Relaxed structures: In2Ga2SSe3

Superlattices of In2Ga2SSe3 and In2Al2SSe3 were built with (0001) interfaces. Each has n planes of Ga and then n of Al, and n was varied. Each stands free: its atoms and lattice relaxed, so the two kinds of layer share one in-plane lattice. The two pure crystals are given unstrained, in the same structure.

In2AlGaSSe3 (P3m1), 2 + 2 superlattice, relaxed in PBE+D3(BJ) (GPAW):
{"group": "P3m1", "cell": {"a": 3.831, "c": 32.587}, "sites": [["Al", "1a", 0, 0, 0.3335], ["Al", "1c", "2/3", "1/3", 0.5795], ["Ga", "1a", 0, 0, 0.834], ["Ga", "1c", "2/3", "1/3", 0.0803], ["In", "1a", 0, 0, 0.415], ["In", "1a", 0, 0, 0.9142], ["In", "1c", "2/3", "1/3", 0.1607], ["In", "1c", "2/3", "1/3", 0.661], ["S", "1a", 0, 0, 0.05], ["S", "1a", 0, 0, 0.5515], ["Se", "1a", 0, 0, 0.2036], ["Se", "1a", 0, 0, 0.704], ["Se", "1c", "2/3", "1/3", 0.2992], ["Se", "1c", "2/3", "1/3", 0.4579], ["Se", "1c", "2/3", "1/3", 0.7984], ["Se", "1c", "2/3", "1/3", 0.9571]]}
